Relaxed structures: HfZr2C2

In HfZr2C2, a fraction x of the C atoms was replaced by B. Every composition used one cell of 10 atoms with 4 of these sites, and the atoms and the lattice relaxed.

HfZr2C2 (C2/m), relaxed in r2SCAN (our DFT code):
{"group": "C2/m", "cell": {"a": 5.751, "b": 9.904, "c": 3.317, "beta": 125.22}, "sites": [["C", "4h", 0, 0.1648, 0.5], ["Hf", "2a", 0, 0, 0], ["Zr", "4g", 0, 0.3217, 0]]}

HfZr2C2 (started in C2/m), relaxed in PBEsol (our DFT code) (doubtful: it relaxed to a cell whose proportions differ from the given one's by over 8%):
{"group": "Immm", "cell": {"a": 3.292, "b": 4.657, "c": 9.811}, "sites": [["C", "4j", 0, 0.5, 0.3348], ["Hf", "2a", 0, 0, 0], ["Zr", "4i", 0, 0, 0.3227]]}

HfZr2C2 (started in C2/m), relaxed in vdW-DF3-opt1 (Quantum ESPRESSO):
{"group": "Immm", "cell": {"a": 3.303, "b": 4.675, "c": 9.829}, "sites": [["C", "4j", 0, 0.5, 0.3348], ["Hf", "2a", 0, 0, 0], ["Zr", "4i", 0, 0, 0.3232]]}

HfZr2C2 (started in C2/m), relaxed in r2SCAN+SOC (our DFT code):
{"group": "Immm", "cell": {"a": 3.316, "b": 4.698, "c": 9.899}, "sites": [["C", "4j", 0, 0.5, 0.3353], ["Hf", "2a", 0, 0, 0], ["Zr", "4i", 0, 0, 0.3217]]}

HfZr2C2 (C2/m), relaxed in HSE12s (our DFT code):
{"group": "C2/m", "cell": {"a": 5.725, "b": 9.901, "c": 3.308, "beta": 125.28}, "sites": [["C", "4h", 0, 0.1652, 0.5], ["Hf", "2a", 0, 0, 0], ["Zr", "4g", 0, 0.3207, 0]]}

HfZr2C2 (C2/m), relaxed in HSE06 (our DFT code):
{"group": "C2/m", "cell": {"a": 5.728, "b": 9.895, "c": 3.309, "beta": 125.28}, "sites": [["C", "4h", 0, 0.1653, 0.5], ["Hf", "2a", 0, 0, 0], ["Zr", "4g", 0, 0.321, 0]]}

HfZr2C2 (started in C2/m), relaxed in optB88-vdW (CP2K):
{"group": "Immm", "cell": {"a": 3.322, "b": 4.722, "c": 9.898}, "sites": [["C", "4j", 0, 0.5, 0.3355], ["Hf", "2a", 0, 0, 0], ["Zr", "4i", 0, 0, 0.323]]}

Hf2Zr4BC3 (C2), relaxed in PBEsol (our DFT code) (doubtful: it relaxed to a cell whose proportions differ from the given one's by over 8%):
{"group": "C2", "cell": {"a": 5.753, "b": 9.851, "c": 5.745, "beta": 109.3}, "sites": [["B", "2a", 0, 0.4143, 0], ["C", "2a", 0, 0.0845, 0], ["C", "2b", 0, 0.5841, 0.5], ["C", "2b", 0, 0.9154, 0.5], ["Hf", "4c", 0.2427, 0.7469, 0.7479], ["Zr", "4c", 0.2435, 0.0768, 0.7457], ["Zr", "4c", 0.2461, 0.9272, 0.2542]]}

Hf2Zr4BC3 (C2), relaxed in HSE12s (our DFT code):
{"group": "C2", "cell": {"a": 5.784, "b": 9.941, "c": 5.777, "beta": 109.27}, "sites": [["B", "2a", 0, 0.4146, 0], ["C", "2a", 0, 0.0842, 0], ["C", "2b", 0, 0.5839, 0.5], ["C", "2b", 0, 0.9158, 0.5], ["Hf", "4c", 0.2427, 0.7472, 0.7482], ["Zr", "4c", 0.244, 0.0745, 0.7458], ["Zr", "4c", 0.2463, 0.9291, 0.2535]]}

HfZr2BC (C2/c), relaxed in PBEsol (our DFT code) (doubtful: it relaxed to a cell whose proportions differ from the given one's by over 8%):
{"group": "C2/c", "cell": {"a": 5.804, "b": 9.93, "c": 5.781, "beta": 109.22}, "sites": [["B", "4e", 0, 0.4151, 0.25], ["C", "4e", 0, 0.0851, 0.25], ["Hf", "4d", 0.25, 0.25, 0.5], ["Zr", "8f", 0.2388, 0.0763, 0.9995]]}

HfZr2BC (C2/c), relaxed in vdW-DF3-opt1 (Quantum ESPRESSO):
{"group": "C2/c", "cell": {"a": 5.824, "b": 9.948, "c": 5.803, "beta": 109.23}, "sites": [["B", "4e", 0, 0.4153, 0.25], ["C", "4e", 0, 0.0852, 0.25], ["Hf", "4d", 0.25, 0.25, 0.5], ["Zr", "8f", 0.2391, 0.0767, 0.9995]]}

HfZr2BC (C2/c), relaxed in r2SCAN+SOC (our DFT code):
{"group": "C2/c", "cell": {"a": 5.856, "b": 10.02, "c": 5.835, "beta": 109.3}, "sites": [["B", "4e", 0, 0.4145, 0.25], ["C", "4e", 0, 0.0852, 0.25], ["Hf", "4d", 0.25, 0.25, 0.5], ["Zr", "8f", 0.2398, 0.0751, 0.9998]]}

HfZr2BC (C2/c), relaxed in HSE12s (our DFT code):
{"group": "C2/c", "cell": {"a": 5.839, "b": 10.027, "c": 5.815, "beta": 109.13}, "sites": [["B", "4e", 0, 0.4151, 0.25], ["C", "4e", 0, 0.0844, 0.25], ["Hf", "4d", 0.25, 0.25, 0.5], ["Zr", "8f", 0.2396, 0.0743, 0.9997]]}

HfZr2BC (C2/c), relaxed in HSE06 (our DFT code):
{"group": "C2/c", "cell": {"a": 5.838, "b": 10.021, "c": 5.816, "beta": 109.14}, "sites": [["B", "4e", 0, 0.4151, 0.25], ["C", "4e", 0, 0.0845, 0.25], ["Hf", "4d", 0.25, 0.25, 0.5], ["Zr", "8f", 0.2398, 0.0745, 0.9996]]}

HfZr2BC (C2/c), relaxed in optB88-vdW (CP2K):
{"group": "C2/c", "cell": {"a": 5.872, "b": 10.017, "c": 5.854, "beta": 109.4}, "sites": [["B", "4e", 0, 0.4151, 0.25], ["C", "4e", 0, 0.0858, 0.25], ["Hf", "4d", 0.25, 0.25, 0.5], ["Zr", "8f", 0.2398, 0.0764, 0.9996]]}

Hf2Zr4B3C (C2), relaxed in HSE12s (our DFT code):
{"group": "C2", "cell": {"a": 5.878, "b": 10.137, "c": 5.871, "beta": 109.33}, "sites": [["B", "2a", 0, 0.0854, 0], ["B", "2a", 0, 0.4126, 0], ["B", "2b", 0, 0.913, 0.5], ["C", "2b", 0, 0.5856, 0.5], ["Hf", "4c", 0.2436, 0.7465, 0.7466], ["Zr", "4c", 0.2435, 0.427, 0.7449], ["Zr", "4c", 0.2456, 0.5782, 0.2542]]}

HfZr2B2 (C2/m), relaxed in r2SCAN (our DFT code):
{"group": "C2/m", "cell": {"a": 5.921, "b": 10.282, "c": 3.394, "beta": 124.92}, "sites": [["B", "4h", 0, 0.161, 0.5], ["Hf", "2a", 0, 0, 0], ["Zr", "4g", 0, 0.3288, 0]]}

HfZr2B2 (C2/m), relaxed in PBEsol (our DFT code) (doubtful: it relaxed to a cell whose proportions differ from the given one's by over 8%):
{"group": "C2/m", "cell": {"a": 5.865, "b": 10.179, "c": 3.357, "beta": 124.88}, "sites": [["B", "4h", 0, 0.1617, 0.5], ["Hf", "2a", 0, 0, 0], ["Zr", "4g", 0, 0.3304, 0]]}

HfZr2B2 (C2/m), relaxed in vdW-DF3-opt1 (Quantum ESPRESSO):
{"group": "C2/m", "cell": {"a": 5.884, "b": 10.202, "c": 3.369, "beta": 124.88}, "sites": [["B", "4h", 0, 0.1619, 0.5], ["Hf", "2a", 0, 0, 0], ["Zr", "4g", 0, 0.3307, 0]]}

HfZr2B2 (C2/m), relaxed in r2SCAN+SOC (our DFT code):
{"group": "C2/m", "cell": {"a": 5.92, "b": 10.275, "c": 3.39, "beta": 124.91}, "sites": [["B", "4h", 0, 0.1609, 0.5], ["Hf", "2a", 0, 0, 0], ["Zr", "4g", 0, 0.329, 0]]}

HfZr2B2 (C2/m), relaxed in HSE12s (our DFT code):
{"group": "C2/m", "cell": {"a": 5.907, "b": 10.288, "c": 3.392, "beta": 125.01}, "sites": [["B", "4h", 0, 0.1617, 0.5], ["Hf", "2a", 0, 0, 0], ["Zr", "4g", 0, 0.3281, 0]]}

HfZr2B2 (C2/m), relaxed in HSE06 (our DFT code):
{"group": "C2/m", "cell": {"a": 5.904, "b": 10.279, "c": 3.389, "beta": 124.99}, "sites": [["B", "4h", 0, 0.1615, 0.5], ["Hf", "2a", 0, 0, 0], ["Zr", "4g", 0, 0.3284, 0]]}

HfZr2B2 (C2/m), relaxed in optB88-vdW (CP2K):
{"group": "C2/m", "cell": {"a": 5.938, "b": 10.264, "c": 3.402, "beta": 124.95}, "sites": [["B", "4h", 0, 0.1618, 0.5], ["Hf", "2a", 0, 0, 0], ["Zr", "4g", 0, 0.3299, 0]]}
